Relaxed structures from a DFT study of interstitial Cu in Ge (Fd-3m)

They can include metastable forms and reference structures, such as a clean host or a free molecule. Learned potentials proposed many of the starting structures, and made any amorphous part.

A periodic cell (CuGe54, net moment 1 μB), relaxed in HSE06:
55
Lattice="8.5147 -8.5147 0 8.5147 0 8.5147 0 -8.5147 8.5147" pbc="T T T"
Ge 7.804 -6.384 2.123
Ge 4.97 -3.549 2.122
Ge 2.094 -0.74 2.086
Ge 6.384 -7.806 3.546
Ge 3.549 -4.97 3.546
Ge 9.223 -10.645 3.575
Ge 7.8 -9.222 4.966
Ge 4.968 -6.387 4.959
Ge 10.638 -6.389 4.961
Ge 2.134 -3.554 4.964
Ge 7.806 -3.551 4.963
Ge 4.965 -0.722 4.958
Ge 9.226 -13.482 6.396
Ge 6.385 -10.644 6.396
Ge 12.062 -10.649 6.396
Ge 3.55 -7.803 6.39
Ge 9.224 -7.809 6.396
Ge 6.386 -4.969 6.39
Ge 7.808 -12.061 7.799
Ge 4.969 -9.22 7.801
Ge 10.643 -9.229 7.799
Ge 2.133 -6.386 7.803
Ge 7.803 -6.388 7.802
Ge 13.477 -6.384 7.785
Ge 4.967 -3.554 7.804
Ge 10.598 -3.494 7.829
Ge 7.838 -0.74 7.816
Ge 9.22 -16.311 9.224
Ge 6.388 -13.48 9.223
Ge 12.06 -13.481 9.232
Ge 3.558 -10.641 9.23
Ge 9.227 -10.646 9.225
Ge 14.892 -10.639 9.225
Ge 6.393 -7.813 9.231
Ge 12.063 -7.808 9.222
Ge 9.226 -4.977 9.229
Ge 10.644 -12.059 10.638
Ge 7.814 -9.229 10.638
Ge 13.478 -9.227 10.636
Ge 4.967 -6.393 10.631
Ge 10.646 -6.39 10.632
Ge 7.831 -3.519 10.608
Ge 12.021 -16.366 12.037
Ge 14.94 -13.451 12.039
Ge 9.226 -13.476 12.063
Ge 6.396 -10.647 12.062
Ge 12.06 -10.644 12.068
Ge 9.234 -7.814 12.063
Cu 13.456 -14.883 13.483
Ge 13.48 -12.059 13.478
Ge 10.649 -9.225 13.476
Ge 7.821 -6.389 13.469
Ge 14.924 -16.344 14.934
Ge 9.22 -10.637 14.903
Ge 12.017 -13.446 14.955

A periodic cell (CuGe54, charge -1), relaxed in HSE06:
55
Lattice="8.5147 -8.5147 0 8.5147 0 8.5147 0 -8.5147 8.5147" pbc="T T T"
Ge 7.805 -6.387 2.107
Ge 4.969 -3.546 2.108
Ge 2.108 -0.728 2.104
Ge 6.384 -7.806 3.541
Ge 3.549 -4.97 3.54
Ge 9.22 -10.648 3.573
Ge 7.801 -9.224 4.966
Ge 4.967 -6.387 4.961
Ge 10.641 -6.38 4.959
Ge 2.131 -3.552 4.964
Ge 7.814 -3.543 4.963
Ge 4.976 -0.718 4.958
Ge 9.226 -13.494 6.39
Ge 6.372 -10.642 6.393
Ge 12.074 -10.649 6.388
Ge 3.546 -7.806 6.396
Ge 9.225 -7.799 6.388
Ge 6.391 -4.966 6.394
Ge 13.48 -6.387 7.734
Ge 7.803 -12.065 7.79
Ge 4.965 -9.226 7.812
Ge 10.651 -9.223 7.789
Ge 2.125 -6.389 7.812
Ge 7.815 -6.382 7.81
Ge 4.974 -3.545 7.811
Ge 10.588 -3.471 7.831
Ge 7.86 -0.761 7.82
Ge 9.224 -16.33 9.232
Ge 6.373 -13.495 9.207
Ge 12.062 -13.482 9.226
Ge 3.54 -10.636 9.239
Ge 9.228 -10.645 9.211
Ge 14.91 -10.645 9.236
Ge 6.391 -7.809 9.226
Ge 12.079 -7.793 9.206
Ge 9.224 -4.958 9.236
Ge 10.643 -12.054 10.637
Ge 7.817 -9.229 10.636
Ge 13.481 -9.227 10.619
Ge 4.965 -6.394 10.623
Ge 10.646 -6.387 10.615
Ge 7.807 -3.543 10.636
Ge 12.029 -16.355 12.054
Ge 9.22 -13.479 12.059
Ge 14.917 -13.471 12.068
Ge 6.394 -10.653 12.061
Ge 12.061 -10.632 12.068
Ge 9.243 -7.81 12.063
Cu 13.451 -14.892 13.518
Ge 13.465 -12.053 13.479
Ge 10.643 -9.229 13.475
Ge 7.823 -6.4 13.468
Ge 14.939 -16.358 14.943
Ge 9.224 -10.637 14.921
Ge 12.004 -13.439 14.963

A periodic cell (CuGe54, charge +1), relaxed in DD-RSH-CAM:
55
Lattice="8.5147 -8.5147 0 8.5147 0 8.5147 0 -8.5147 8.5147" pbc="T T T"
Ge 7.827 -6.411 2.136
Ge 2.137 -0.729 2.122
Ge 4.953 -3.553 2.168
Ge 9.224 -10.647 3.55
Ge 6.34 -7.761 3.55
Ge 3.529 -4.95 3.605
Ge 7.771 -9.199 4.889
Ge 10.726 -6.377 4.899
Ge 4.949 -6.372 5.004
Ge 7.83 -3.565 4.968
Ge 2.11 -3.528 5.008
Ge 4.997 -0.724 4.961
Ge 9.227 -13.518 6.402
Ge 6.308 -10.724 6.354
Ge 12.098 -10.641 6.402
Ge 3.553 -7.838 6.399
Ge 9.298 -7.727 6.352
Ge 6.411 -4.973 6.4
Cu 8.549 -9.968 7.084
Ge 4.968 -9.265 7.801
Ge 2.137 -6.419 7.803
Ge 7.837 -6.39 7.801
Ge 13.502 -6.407 7.794
Ge 4.995 -3.554 7.804
Ge 10.656 -3.567 7.807
Ge 7.823 -0.729 7.803
Ge 7.768 -12.182 7.853
Ge 10.762 -9.181 7.851
Ge 9.233 -16.343 9.233
Ge 12.112 -13.532 9.198
Ge 3.553 -10.669 9.241
Ge 14.921 -10.653 9.233
Ge 6.436 -7.86 9.199
Ge 9.242 -4.976 9.241
Ge 6.337 -13.532 9.303
Ge 9.29 -10.706 9.309
Ge 12.111 -7.754 9.304
Ge 5.016 -6.437 10.601
Ge 7.819 -3.559 10.637
Ge 10.722 -12.142 10.651
Ge 7.839 -9.259 10.651
Ge 13.502 -9.247 10.651
Ge 10.644 -6.372 10.684
Ge 12.11 -16.356 12.035
Ge 14.935 -13.533 12.035
Ge 9.238 -13.496 12.065
Ge 6.412 -10.664 12.079
Ge 12.077 -10.66 12.068
Ge 9.243 -7.832 12.08
Ge 13.47 -12.149 13.417
Ge 10.656 -9.255 13.484
Ge 7.82 -6.416 13.477
Ge 14.923 -16.342 14.91
Ge 12.077 -13.501 14.922
Ge 9.241 -10.665 14.915

A periodic cell (CuGe54, net moment 1 μB), relaxed in DD-RSH-CAM:
55
Lattice="8.5147 -8.5147 0 8.5147 0 8.5147 0 -8.5147 8.5147" pbc="T T T"
Ge 7.804 -6.386 2.12
Ge 4.968 -3.548 2.121
Ge 2.089 -0.746 2.082
Ge 6.384 -7.805 3.546
Ge 3.55 -4.97 3.546
Ge 9.223 -10.645 3.576
Ge 7.799 -9.221 4.964
Ge 4.968 -6.387 4.959
Ge 10.632 -6.389 4.962
Ge 2.134 -3.554 4.963
Ge 7.809 -3.548 4.963
Ge 4.967 -0.726 4.96
Ge 9.228 -13.481 6.396
Ge 6.387 -10.642 6.398
Ge 12.061 -10.65 6.397
Ge 3.549 -7.805 6.388
Ge 9.222 -7.811 6.397
Ge 6.388 -4.968 6.387
Ge 7.806 -12.064 7.801
Ge 4.967 -9.221 7.801
Ge 10.645 -9.227 7.801
Ge 2.132 -6.388 7.801
Ge 7.805 -6.385 7.8
Ge 13.478 -6.386 7.787
Ge 4.97 -3.552 7.801
Ge 10.594 -3.49 7.83
Ge 7.846 -0.749 7.82
Ge 9.22 -16.312 9.224
Ge 6.384 -13.484 9.225
Ge 12.059 -13.479 9.229
Ge 3.557 -10.642 9.229
Ge 9.227 -10.646 9.227
Ge 14.892 -10.639 9.226
Ge 6.394 -7.813 9.228
Ge 12.064 -7.806 9.226
Ge 9.227 -4.977 9.227
Ge 10.643 -12.06 10.641
Ge 7.812 -9.23 10.64
Ge 13.48 -9.226 10.635
Ge 4.967 -6.392 10.624
Ge 10.646 -6.387 10.632
Ge 7.837 -3.513 10.602
Ge 12.013 -16.373 12.03
Ge 14.948 -13.441 12.032
Ge 9.222 -13.479 12.064
Ge 6.393 -10.65 12.064
Ge 12.06 -10.64 12.067
Ge 9.235 -7.812 12.064
Cu 13.458 -14.884 13.482
Ge 13.478 -12.052 13.479
Ge 10.646 -9.227 13.476
Ge 7.824 -6.39 13.471
Ge 14.932 -16.352 14.947
Ge 9.222 -10.638 14.905
Ge 12.013 -13.442 14.964

A periodic cell (CuGe54, charge -1), relaxed in DD-RSH-CAM:
55
Lattice="8.5147 -8.5147 0 8.5147 0 8.5147 0 -8.5147 8.5147" pbc="T T T"
Ge 7.803 -6.386 2.108
Ge 4.969 -3.547 2.109
Ge 2.098 -0.738 2.101
Ge 6.382 -7.804 3.541
Ge 3.551 -4.972 3.539
Ge 9.219 -10.648 3.586
Ge 7.798 -9.221 4.969
Ge 4.967 -6.387 4.958
Ge 10.637 -6.377 4.956
Ge 2.135 -3.555 4.966
Ge 7.813 -3.543 4.961
Ge 4.979 -0.721 4.955
Ge 9.224 -13.494 6.391
Ge 6.372 -10.642 6.394
Ge 12.074 -10.648 6.39
Ge 3.546 -7.805 6.394
Ge 9.226 -7.799 6.389
Ge 6.391 -4.967 6.391
Ge 13.48 -6.388 7.74
Ge 7.801 -12.066 7.792
Ge 4.965 -9.224 7.809
Ge 10.652 -9.222 7.791
Ge 2.125 -6.388 7.808
Ge 7.814 -6.382 7.806
Ge 4.974 -3.546 7.807
Ge 10.584 -3.469 7.837
Ge 7.862 -0.766 7.825
Ge 9.223 -16.323 9.233
Ge 6.372 -13.496 9.211
Ge 12.062 -13.482 9.225
Ge 3.547 -10.636 9.241
Ge 9.228 -10.644 9.214
Ge 14.902 -10.644 9.238
Ge 6.392 -7.809 9.224
Ge 12.079 -7.793 9.21
Ge 9.224 -4.965 9.238
Ge 10.643 -12.054 10.638
Ge 7.817 -9.231 10.637
Ge 13.48 -9.226 10.62
Ge 4.965 -6.394 10.617
Ge 10.648 -6.388 10.614
Ge 7.817 -3.532 10.63
Ge 12.024 -16.359 12.046
Ge 9.218 -13.479 12.059
Ge 14.923 -13.465 12.059
Ge 6.395 -10.654 12.061
Ge 12.06 -10.63 12.068
Ge 9.245 -7.81 12.061
Cu 13.452 -14.892 13.517
Ge 13.462 -12.05 13.476
Ge 10.643 -9.229 13.473
Ge 7.826 -6.404 13.464
Ge 9.225 -10.637 14.916
Ge 14.945 -16.362 14.95
Ge 12 -13.435 14.97
